Relaxed structures: Ti2AlN

One point defect at a time was put into Ti2AlN: N vacancy; Al vacancy; C interstitial. The perfect cell has 32 atoms. Its lattice was held, and the atoms relaxed.

A neutral N vacancy in Ti2AlN (P63/mmc), 32-atom cell, relaxed in PBE (Quantum ESPRESSO):
{"group": "P-3m1", "cell": {"a": 5.989, "c": 13.63}, "sites": [["Al", "2d", "1/3", "2/3", 0.251], ["Al", "6i", 0.1673, 0.3347, 0.75], ["N", "1b", 0, 0, 0.5], ["N", "3e", 0, 0.5, 0], ["N", "3f", 0, 0.5, 0.5], ["Ti", "2d", "1/3", "2/3", 0.5843], ["Ti", "2d", "1/3", "2/3", 0.9166], ["Ti", "6i", 0.1665, 0.333, 0.4145], ["Ti", "6i", 0.1718, 0.3436, 0.087]]}

A neutral Al vacancy in Ti2AlN (P63/mmc), 32-atom cell, relaxed in PBE (Quantum ESPRESSO):
{"group": "P-6m2", "cell": {"a": 5.989, "c": 13.63}, "sites": [["Al", "1e", "2/3", "1/3", 0], ["Al", "3j", 0.1665, 0.3331, 0], ["Al", "3k", 0.5013, 0.0026, 0.5], ["N", "2h", "1/3", "2/3", 0.2536], ["N", "6n", 0.3341, 0.167, 0.2511], ["Ti", "2g", 0, 0, 0.1662], ["Ti", "2i", "2/3", "1/3", 0.3357], ["Ti", "6n", 0.1655, 0.331, 0.3362], ["Ti", "6n", 0.5, 0, 0.1659]]}

A neutral C interstitial in Ti2AlN (P63/mmc), 32-atom cell, relaxed in PBE (Quantum ESPRESSO):
{"group": "P3m1", "cell": {"a": 5.989, "c": 13.63}, "sites": [["Al", "1a", 0, 0, 0.2491], ["Al", "1b", "1/3", "2/3", 0.753], ["Al", "3d", 0.0022, 0.5011, 0.2499], ["Al", "3d", 0.3272, 0.1636, 0.7506], ["C", "1c", "2/3", "1/3", 0.6744], ["N", "1c", "2/3", "1/3", 0.002], ["N", "1c", "2/3", "1/3", 0.4867], ["N", "3d", 0.1657, 0.3313, 0.4983], ["N", "3d", 0.1664, 0.3329, 0.0013], ["Ti", "1a", 0, 0, 0.5827], ["Ti", "1a", 0, 0, 0.9141], ["Ti", "1b", "1/3", "2/3", 0.0865], ["Ti", "1b", "1/3", "2/3", 0.4159], ["Ti", "3d", 0.0001, 0.5001, 0.9176], ["Ti", "3d", 0.33, 0.165, 0.4124], ["Ti", "3d", 0.3327, 0.1664, 0.0863], ["Ti", "3d", 0.5037, 0.0074, 0.5848]]}
